Crystal record: LaLuAl2O6 (R3)

LaLuAl2O6 was derived from YAlO3 (R3c; itself made from Al2O3 by substitution) by replacing Y by Lu, then relaxing it anew from a structure of space group R3c, then replacing 50% of the Lu by La in an ordered pattern.

We optimised the atoms and lattice with plane-wave PBE in VASP, keeping the symmetry. We then ran rSCAN (GPAW) on the result. For comparison we relaxed it with the machine-learned potential SevenNet-l3i5.

Computing times, on virtual CPUs of a shared server
Method | k-points | One run
PBE (VASP) | 6×6×6 | not given
rSCAN (GPAW) | 6×6×6 | 13 min on 4 CPUs
HSE06@PBE (GPAW) | 4×4×4 | 3.8 min on 8 CPUs
SevenNet-l3i5 | n/a | 1.1 s on 1 CPU
One run is the wall time to compute the 10-atom cell from scratch, at fixed geometry with those k-points, plus any analysis of its bands, orbitals and charges, which differs between methods.

PBE (VASP): With the Lu_3 pseudopotential, Lu's bonds to O and F come out up to about 1% shorter than in all-electron runs with the same functional, and volumes up to 4% smaller. In rSCAN, the conduction edge lies off the points of symmetry and was only roughly located, which at times puts the electron mass 10% or more off.

{"space_group": "R3 (No. 146, hexagonal axes)", "abc_angstrom": [5.333, 5.333, 13.131], "angles": [90, 90, 120], "sites": [["O", "9b", 0.3331, 0.2515, 0.069], ["O", "9b", 0.1086, 0.3235, 0.2402], ["Al", "3a", 0, 0, 0.6503], ["Al", "3a", 0, 0, 0.1483], ["La", "3a", 0, 0, 0.8965], ["Lu", "3a", 0, 0, 0.3772]]}

Property | Method and value
Band gap (eV) | PBE gives 5.09, rSCAN gives 5.67
Formation energy (eV/atom) | PBE gives −3.297, SevenNet-l3i5 gives −3.295
Volume per atom (Å³) | PBE gives 10.78, SevenNet-l3i5 gives 10.78
Mean static permittivity | PBE gives 20.9
Bulk modulus (GPa) | PBE gives 166, SevenNet-l3i5 gives 164
Harmonic-mean electron mass (m_e) | rSCAN gives 4.902

In PBE the gap is nearly direct; the valence edge is mainly O p; the conduction edge is mainly La f and Lu d. Local-orbital vdW-DF-C09 in the program SIESTA disagrees on the harmonic-mean electron mass, giving 2.181 m_e.

At 0 K, PBE finds no imaginary vibration at the zone centre. Its PBE energy of mixing from LuAlO3 and LaAlO3 in the R3c structure is +26 meV/atom.